Relaxed structures: Pt2NiCu5

One point defect at a time was put into Pt2NiCu5: Ni vacancy; Cu-on-Ni antisite; Cu vacancy (site 2 of 3). The perfect cell has 32 atoms. Its lattice was held, and the atoms relaxed.

Pt2NiCu5 (Pbam), relaxed in r2SCAN:
{"group": "Pbam", "cell": {"a": 5.216, "b": 10.435, "c": 3.636}, "sites": [["Cu", "2c", 0, 0.5, 0], ["Cu", "4g", 0.0027, 0.7513, 0], ["Cu", "4h", 0.2475, 0.3746, 0.5], ["Ni", "2a", 0, 0, 0], ["Pt", "4h", 0.246, 0.1236, 0.5]]}

Pt2NiCu5 (Pbam), relaxed in PBEsol:
{"group": "Pbam", "cell": {"a": 5.186, "b": 10.383, "c": 3.626}, "sites": [["Cu", "2c", 0, 0.5, 0], ["Cu", "4g", 0.0017, 0.7513, 0], ["Cu", "4h", 0.2484, 0.3748, 0.5], ["Ni", "2a", 0, 0, 0], ["Pt", "4h", 0.247, 0.1239, 0.5]]}

Pt2NiCu5 (Pbam), relaxed in r2SCAN+rVV10:
{"group": "Pbam", "cell": {"a": 5.193, "b": 10.39, "c": 3.623}, "sites": [["Cu", "2c", 0, 0.5, 0], ["Cu", "4g", 0.0027, 0.7513, 0], ["Cu", "4h", 0.2476, 0.3746, 0.5], ["Ni", "2a", 0, 0, 0], ["Pt", "4h", 0.2461, 0.1237, 0.5]]}

A neutral Ni vacancy in Pt2NiCu5 (Pbam), 32-atom cell, relaxed in r2SCAN:
{"group": "C2/m", "cell": {"a": 10.431, "b": 7.272, "c": 10.435, "beta": 90.0}, "sites": [["Cu", "2c", 0, 0, 0.5], ["Cu", "2d", 0, 0.5, 0.5], ["Cu", "4i", 0.0033, 0.5, 0.7534], ["Cu", "4i", 0.0051, 0, 0.7524], ["Cu", "4i", 0.2447, 0.5, 0.2473], ["Cu", "4i", 0.245, 0, 0.2516], ["Cu", "4i", 0.2477, 0.5, 0], ["Cu", "8j", 0.122, 0.2498, 0.3733], ["Cu", "8j", 0.1291, 0.2513, 0.8744], ["Ni", "2b", 0, 0.5, 0], ["Ni", "4i", 0.2493, 0.5, 0.499], ["Pt", "8j", 0.1184, 0.2433, 0.1202], ["Pt", "8j", 0.1287, 0.2496, 0.6239]]}

A neutral Ni vacancy in Pt2NiCu5 (Pbam), 32-atom cell, relaxed in PBEsol:
{"group": "C2/m", "cell": {"a": 10.373, "b": 7.251, "c": 10.383, "beta": 90.0}, "sites": [["Cu", "2c", 0, 0, 0.5], ["Cu", "2d", 0, 0.5, 0.5], ["Cu", "4i", 0.0032, 0.5, 0.7536], ["Cu", "4i", 0.0055, 0, 0.7523], ["Cu", "4i", 0.2442, 0.5, 0.2475], ["Cu", "4i", 0.2451, 0, 0.2515], ["Cu", "4i", 0.2476, 0.5, 0.0005], ["Cu", "8j", 0.1222, 0.2496, 0.3733], ["Cu", "8j", 0.1296, 0.2511, 0.8742], ["Ni", "2b", 0, 0.5, 0], ["Ni", "4i", 0.2495, 0.5, 0.4989], ["Pt", "8j", 0.1179, 0.2426, 0.1199], ["Pt", "8j", 0.1285, 0.2498, 0.6239]]}

A neutral Ni vacancy in Pt2NiCu5 (Pbam), 32-atom cell, relaxed in r2SCAN+rVV10:
{"group": "C2/m", "cell": {"a": 10.386, "b": 7.246, "c": 10.39, "beta": 90.0}, "sites": [["Cu", "2c", 0, 0, 0.5], ["Cu", "2d", 0, 0.5, 0.5], ["Cu", "4i", 0.0036, 0.5, 0.7537], ["Cu", "4i", 0.006, 0, 0.7523], ["Cu", "4i", 0.2437, 0.5, 0.2473], ["Cu", "4i", 0.2447, 0, 0.2516], ["Cu", "4i", 0.2474, 0.5, 0.0005], ["Cu", "8j", 0.1217, 0.2496, 0.3731], ["Cu", "8j", 0.13, 0.2511, 0.8741], ["Ni", "2b", 0, 0.5, 0], ["Ni", "4i", 0.2494, 0.5, 0.4989], ["Pt", "8j", 0.1174, 0.2421, 0.1196], ["Pt", "8j", 0.1289, 0.2498, 0.6238]]}

A neutral Cu-on-Ni antisite in Pt2NiCu5 (Pbam), 32-atom cell, relaxed in r2SCAN:
{"group": "C2/m", "cell": {"a": 10.431, "b": 7.272, "c": 10.435, "beta": 90.0}, "sites": [["Cu", "2a", 0, 0, 0], ["Cu", "2c", 0, 0, 0.5], ["Cu", "2d", 0, 0.5, 0.5], ["Cu", "4i", 0.0003, 0, 0.7503], ["Cu", "4i", 0.0011, 0.5, 0.7509], ["Cu", "4i", 0.2486, 0, 0.2519], ["Cu", "4i", 0.2494, 0.5, 0.999], ["Cu", "4i", 0.2499, 0.5, 0.251], ["Cu", "8j", 0.1241, 0.2503, 0.375], ["Cu", "8j", 0.1254, 0.2518, 0.8746], ["Ni", "2b", 0, 0.5, 0], ["Ni", "4i", 0.25, 0.5, 0.5], ["Pt", "8j", 0.1242, 0.2509, 0.1244], ["Pt", "8j", 0.1267, 0.2498, 0.6237]]}

A neutral Cu-on-Ni antisite in Pt2NiCu5 (Pbam), 32-atom cell, relaxed in PBEsol:
{"group": "C2/m", "cell": {"a": 10.373, "b": 7.251, "c": 10.383, "beta": 90.0}, "sites": [["Cu", "2a", 0, 0, 0], ["Cu", "2c", 0, 0, 0.5], ["Cu", "2d", 0, 0.5, 0.5], ["Cu", "4i", 0, 0, 0.7503], ["Cu", "4i", 0.0007, 0.5, 0.7509], ["Cu", "4i", 0.249, 0, 0.2518], ["Cu", "4i", 0.2494, 0.5, 0.9991], ["Cu", "4i", 0.2499, 0, 0.7489], ["Cu", "8j", 0.1245, 0.2502, 0.3752], ["Cu", "8j", 0.1252, 0.2517, 0.8747], ["Ni", "2b", 0, 0.5, 0], ["Ni", "4i", 0.25, 0, 0.5], ["Pt", "8j", 0.1245, 0.2509, 0.1245], ["Pt", "8j", 0.1263, 0.2499, 0.6239]]}

A neutral Cu-on-Ni antisite in Pt2NiCu5 (Pbam), 32-atom cell, relaxed in r2SCAN+rVV10:
{"group": "C2/m", "cell": {"a": 10.386, "b": 7.246, "c": 10.39, "beta": 90.0}, "sites": [["Cu", "2a", 0, 0, 0], ["Cu", "2c", 0, 0, 0.5], ["Cu", "2d", 0, 0.5, 0.5], ["Cu", "4i", 0.0003, 0, 0.7503], ["Cu", "4i", 0.0011, 0.5, 0.7508], ["Cu", "4i", 0.2487, 0, 0.2518], ["Cu", "4i", 0.2494, 0.5, 0.9991], ["Cu", "4i", 0.2498, 0.5, 0.251], ["Cu", "8j", 0.1241, 0.2503, 0.375], ["Cu", "8j", 0.1254, 0.2518, 0.8746], ["Ni", "2b", 0, 0.5, 0], ["Ni", "4i", 0.25, 0, 0.5], ["Pt", "8j", 0.1242, 0.2509, 0.1244], ["Pt", "8j", 0.1267, 0.2498, 0.6237]]}

A neutral Cu vacancy (site 2 of 3) in Pt2NiCu5 (Pbam), 32-atom cell, relaxed in r2SCAN:
31
Lattice="-5.2156 0 -3.6359 5.2156 0 -3.6359 0 -10.4348 0" pbc="T T T"
Pt 1.291 -9.152 -5.454
Cu -1.311 -9.137 -5.454
Pt -1.345 -6.498 -5.458
Cu 1.272 -6.516 -5.459
Cu -1.301 -3.9 -5.467
Pt 1.293 -3.898 -5.491
Pt -1.234 -1.322 -5.509
Cu 1.34 -1.32 -5.475
Cu -2.622 -7.819 -3.636
Cu -0.021 -7.839 -3.636
Cu 2.583 -7.805 -3.636
Cu 5.194 -7.844 -3.636
Ni -2.633 -5.209 -3.636
Cu -0.018 -5.196 -3.636
Ni 2.577 -5.181 -3.636
Cu 5.191 -5.202 -3.636
Cu -2.571 -2.622 -3.636
Cu 0.018 -2.589 -3.636
Cu 2.615 -2.624 -3.636
Ni -5.19 -0.005 -3.636
Cu -2.568 -0.038 -3.636
Ni 0.017 -0.028 -3.636
Cu 2.625 -0.007 -3.636
Pt 1.291 -9.152 -1.817
Cu -1.311 -9.137 -1.818
Pt -1.345 -6.498 -1.814
Cu 1.272 -6.516 -1.813
Cu -1.301 -3.9 -1.805
Pt 1.293 -3.898 -1.781
Pt -1.234 -1.322 -1.763
Cu 1.34 -1.32 -1.796

A neutral Cu vacancy (site 2 of 3) in Pt2NiCu5 (Pbam), 32-atom cell, relaxed in PBEsol:
31
Lattice="-5.1864 0 -3.6256 5.1864 0 -3.6256 0 -10.3828 0" pbc="T T T"
Cu -1.308 -3.886 -5.451
Pt 1.271 -3.872 -5.482
Pt -1.224 -1.322 -5.5
Cu 1.336 -1.307 -5.459
Cu -1.295 -9.096 -5.439
Pt 1.292 -9.103 -5.438
Pt -1.335 -6.47 -5.442
Cu 1.267 -6.479 -5.444
Cu -2.603 -7.781 -3.626
Cu -0.016 -7.801 -3.626
Cu 2.575 -7.765 -3.626
Cu 5.171 -7.804 -3.626
Ni -2.623 -5.184 -3.626
Cu -0.021 -5.168 -3.626
Ni 2.553 -5.156 -3.626
Cu 5.152 -5.176 -3.626
Cu -2.561 -2.604 -3.626
Cu 0.011 -2.576 -3.626
Cu 2.592 -2.616 -3.626
Ni -5.152 -0.004 -3.626
Cu -2.544 -0.038 -3.626
Ni 0.02 -0.03 -3.626
Cu 2.615 -0.006 -3.626
Cu -1.295 -9.096 -1.812
Pt 1.292 -9.103 -1.813
Pt -1.335 -6.47 -1.81
Cu 1.267 -6.479 -1.808
Cu -1.308 -3.886 -1.8
Pt 1.271 -3.872 -1.769
Pt -1.224 -1.322 -1.751
Cu 1.336 -1.307 -1.792

A neutral Cu vacancy (site 2 of 3) in Pt2NiCu5 (Pbam), 32-atom cell, relaxed in r2SCAN+rVV10:
31
Lattice="-5.1929 0 -3.6232 5.1929 0 -3.6232 0 -10.3903 0" pbc="T T T"
Pt 1.277 -3.876 -5.479
Pt -1.221 -1.321 -5.497
Cu 1.341 -1.311 -5.457
Cu -1.301 -9.1 -5.436
Pt 1.29 -9.111 -5.435
Pt -1.341 -6.472 -5.439
Cu 1.264 -6.486 -5.44
Cu -1.303 -3.885 -5.449
Cu -2.61 -7.788 -3.623
Cu -0.021 -7.805 -3.623
Cu 2.573 -7.772 -3.623
Cu 5.173 -7.81 -3.623
Ni -2.624 -5.188 -3.623
Cu -0.022 -5.171 -3.623
Ni 2.556 -5.158 -3.623
Cu 5.16 -5.18 -3.623
Cu -2.558 -2.607 -3.623
Cu 0.017 -2.579 -3.623
Cu 2.599 -2.616 -3.623
Ni -5.158 -0.005 -3.623
Cu -2.548 -0.038 -3.623
Ni 0.02 -0.03 -3.623
Cu 2.617 -0.006 -3.623
Cu -1.301 -9.1 -1.811
Pt 1.29 -9.111 -1.812
Pt -1.341 -6.472 -1.808
Cu 1.264 -6.486 -1.806
Cu -1.303 -3.885 -1.797
Pt 1.277 -3.876 -1.767
Cu 1.341 -1.311 -1.789
Pt -1.221 -1.321 -1.75
